Crystal record: Sn3Sb2Te6 (C2/m)

The starting structure is that of Ge3Sb2Te6 (C2/m), with Ge replaced by Sn.

We optimised the atoms and lattice with plane-wave PBEsol in Quantum ESPRESSO, keeping the symmetry. For comparison we relaxed it with the machine-learned potential PET-OMAD-S.

Computing times, on virtual CPUs of a shared server
Method | k-points | One run
PBEsol (Quantum ESPRESSO) | 6×6×4 | 6 min on 16 CPUs
PET-OMAD-S | n/a | under 1 s on 1 CPU
One run is the wall time to compute the 11-atom cell from scratch, at fixed geometry with those k-points, plus any analysis of its bands, orbitals and charges, which differs between methods.

A machine-learned potential finds that this structure, once disturbed, distorts and gains at least 14 meV per atom. The density of states is a broadened average over interpolated bands, and can be 20% or more from the value at the Fermi level itself. The k-mesh alone can make changes of about 3% in the density of states, so its trend here is hardly resolved.

The crystal is monoclinic (C2/m). Its primitive cell in POSCAR format:
Sn3Sb2Te6
1.0
-2.0732 6.5372 -3.086
-2.0732 6.5372 3.086
8.6278 -0.0023 0
Sn Sb Te
3 2 6
Direct
0.6745 0.6745 0.3283
0 0 0.5
0.3255 0.3255 0.6717
0.3368 0.3368 0.1642
0.6632 0.6632 0.8358
0.1685 0.1685 0.3304
0.5 0.5 0.5
0.1597 0.1597 0.8406
0.5 0.5 0
0.8315 0.8315 0.6696
0.8403 0.8403 0.1594

Property | Method and value
Formation energy (eV/atom) | PBEsol gives −0.161, PET-OMAD-S gives −0.163
Volume per atom (Å³) | PBEsol gives 31.64, PET-OMAD-S gives 31.61
Bulk modulus (GPa) | PET-OMAD-S gives 38
Density of states within 0.4 eV of E_F (states/eV per atom) | PBEsol gives 0.34

It has no band gap in PBEsol, and the states at the Fermi level are mainly Te p and Sb p.

At 0 K, PET-OMAD-S finds it unstable, with imaginary vibration at the zone centre (down to 66i cm⁻¹).